Relaxed structures: CoCuAl2

Films of CoCuAl2 with (110) faces were cut to different thicknesses. Each has the bulk's composition, and bare surfaces. Indices refer to the conventional cell of the ordered crystal (Cmme). The in-plane lattice was held at the bulk's, and all atoms relaxed.

The (110) surface of CoCuAl2 (Cmme), 4.2 Å film, relaxed in PBE (Quantum ESPRESSO):
8
Lattice="5.0428 0 0 0 4.6831 0 0 0 15.1212" pbc="T T F"
Al 1.017 0.361 6.409
Al 2.621 2.677 6.389
Cu 5.041 2.667 6.462
Co 3.535 0.315 6.77
Co 1.507 3.669 8.351
Cu 0.002 1.317 8.66
Al 2.422 1.307 8.733
Al 4.026 3.624 8.712

The (110) surface of CoCuAl2 (Cmme), 6.4 Å film, relaxed in PBE (Quantum ESPRESSO):
12
Lattice="5.0428 0 0 0 4.6831 0 0 0 17.2424" pbc="T T F"
Cu 4.974 2.614 6.446
Al 2.528 2.685 6.358
Al 0.935 0.266 6.485
Co 3.465 0.286 6.691
Cu 0.022 1.319 8.621
Al 2.496 1.319 8.621
Co 1.616 3.661 8.621
Al 4.119 3.661 8.621
Co 3.465 2.353 10.552
Cu 4.974 0.024 10.797
Al 0.935 2.373 10.757
Al 2.528 4.636 10.884

The (110) surface of CoCuAl2 (Cmme), 8.5 Å film, relaxed in PBE (Quantum ESPRESSO):
16
Lattice="5.0428 0 0 0 4.6831 0 0 0 19.3636" pbc="T T F"
Al 2.559 2.674 6.329
Al 0.948 0.249 6.491
Cu 5.002 2.603 6.471
Co 3.476 0.261 6.687
Cu 0.026 1.297 8.626
Al 2.522 1.343 8.595
Al 4.129 3.627 8.641
Co 1.627 3.663 8.642
Al 0.913 2.349 10.722
Co 3.416 2.313 10.722
Cu 5.017 4.679 10.738
Al 2.521 4.633 10.769
Co 1.567 1.032 12.677
Al 4.094 1.044 12.872
Cu 0.041 3.373 12.893
Al 2.484 3.302 13.035
